Relaxed structures: Ti2ZnN

In Ti2ZnN, one Zn atom in 8 was replaced by Ru or Ir. All runs used one cell of 32 atoms, in which the atoms and the lattice relaxed.

Ti2ZnN (P63/mmc), relaxed in HSE12s:
{"group": "P6_3/mmc", "cell": {"a": 2.988, "c": 13.396}, "sites": [["N", "2a", 0, 0, 0], ["Ti", "4f", "1/3", "2/3", 0.5827], ["Zn", "2c", "1/3", "2/3", 0.25]]}

Ru substituting for Zn in Ti2ZnN (P63/mmc), 1 in 8, relaxed in r2SCAN:
{"group": "P-6m2", "cell": {"a": 5.959, "c": 13.373}, "sites": [["N", "2h", "1/3", "2/3", 0.2491], ["N", "6n", 0.3322, 0.1661, 0.2494], ["Ru", "1a", 0, 0, 0], ["Ti", "2g", 0, 0, 0.3353], ["Ti", "2i", "2/3", "1/3", 0.1651], ["Ti", "6n", 0.0003, 0.5001, 0.3338], ["Ti", "6n", 0.1642, 0.3284, 0.1612], ["Zn", "1f", "2/3", "1/3", 0.5], ["Zn", "3j", 0.0013, 0.5006, 0], ["Zn", "3k", 0.167, 0.334, 0.5]]}

Ru substituting for Zn in Ti2ZnN (P63/mmc), 1 in 8, relaxed in PBEsol:
{"group": "P-6m2", "cell": {"a": 5.922, "c": 13.278}, "sites": [["N", "2h", "1/3", "2/3", 0.2489], ["N", "6n", 0.3322, 0.1661, 0.2494], ["Ru", "1a", 0, 0, 0], ["Ti", "2g", 0, 0, 0.335], ["Ti", "2i", "2/3", "1/3", 0.1655], ["Ti", "6n", 0.0002, 0.5001, 0.3336], ["Ti", "6n", 0.1643, 0.3285, 0.1616], ["Zn", "1f", "2/3", "1/3", 0.5], ["Zn", "3j", 0.0002, 0.5001, 0], ["Zn", "3k", 0.1672, 0.3344, 0.5]]}

Ru substituting for Zn in Ti2ZnN (P63/mmc), 1 in 8, relaxed in HSE06:
{"group": "P-6m2", "cell": {"a": 5.94, "c": 13.419}, "sites": [["N", "2h", "1/3", "2/3", 0.2485], ["N", "6n", 0.3321, 0.1661, 0.249], ["Ru", "1a", 0, 0, 0], ["Ti", "2g", 0, 0, 0.3337], ["Ti", "2i", "2/3", "1/3", 0.1667], ["Ti", "6n", 0.0006, 0.5003, 0.332], ["Ti", "6n", 0.1638, 0.3276, 0.1618], ["Zn", "1f", "2/3", "1/3", 0.5], ["Zn", "3j", 0.0007, 0.5004, 0], ["Zn", "3k", 0.1663, 0.3326, 0.5]]}

Ir substituting for Zn in Ti2ZnN (P63/mmc), 1 in 8, relaxed in r2SCAN:
{"group": "P-6m2", "cell": {"a": 5.977, "c": 13.322}, "sites": [["Ir", "1a", 0, 0, 0], ["N", "2h", "1/3", "2/3", 0.2486], ["N", "6n", 0.332, 0.166, 0.2491], ["Ti", "2g", 0, 0, 0.3347], ["Ti", "2i", "2/3", "1/3", 0.1665], ["Ti", "6n", 0.0008, 0.5004, 0.3336], ["Ti", "6n", 0.1643, 0.3286, 0.1609], ["Zn", "1f", "2/3", "1/3", 0.5], ["Zn", "3j", 0.5036, 0.0072, 0], ["Zn", "3k", 0.167, 0.3341, 0.5]]}

Ir substituting for Zn in Ti2ZnN (P63/mmc), 1 in 8, relaxed in PBEsol:
{"group": "P-6m2", "cell": {"a": 5.939, "c": 13.235}, "sites": [["Ir", "1a", 0, 0, 0], ["N", "2h", "1/3", "2/3", 0.2486], ["N", "6n", 0.332, 0.166, 0.2494], ["Ti", "2g", 0, 0, 0.3347], ["Ti", "2i", "2/3", "1/3", 0.1667], ["Ti", "6n", 0.0007, 0.5003, 0.3335], ["Ti", "6n", 0.1642, 0.3285, 0.1615], ["Zn", "1f", "2/3", "1/3", 0.5], ["Zn", "3j", 0.5031, 0.0063, 0], ["Zn", "3k", 0.1673, 0.3346, 0.5]]}

Ir substituting for Zn in Ti2ZnN (P63/mmc), 1 in 8, relaxed in HSE06:
{"group": "P-6m2", "cell": {"a": 5.955, "c": 13.379}, "sites": [["Ir", "1a", 0, 0, 0], ["N", "2h", "1/3", "2/3", 0.2482], ["N", "6n", 0.3322, 0.1661, 0.2489], ["Ti", "2g", 0, 0, 0.3329], ["Ti", "2i", "2/3", "1/3", 0.1679], ["Ti", "6n", 0.001, 0.5005, 0.3319], ["Ti", "6n", 0.1641, 0.3283, 0.1618], ["Zn", "1f", "2/3", "1/3", 0.5], ["Zn", "3j", 0.5034, 0.0068, 0], ["Zn", "3k", 0.1664, 0.3329, 0.5]]}

Ir substituting for Zn in Ti2ZnN (P63/mmc), 1 in 8, relaxed in HSE12s:
{"group": "P-6m2", "cell": {"a": 5.94, "c": 13.395}, "sites": [["Ir", "1a", 0, 0, 0], ["N", "2h", "1/3", "2/3", 0.248], ["N", "6n", 0.3323, 0.1661, 0.2486], ["Ti", "2g", 0, 0, 0.3324], ["Ti", "2i", "2/3", "1/3", 0.168], ["Ti", "6n", 0.0011, 0.5005, 0.3315], ["Ti", "6n", 0.1642, 0.3283, 0.1618], ["Zn", "1f", "2/3", "1/3", 0.5], ["Zn", "3j", 0.503, 0.0061, 0], ["Zn", "3k", 0.1663, 0.3326, 0.5]]}
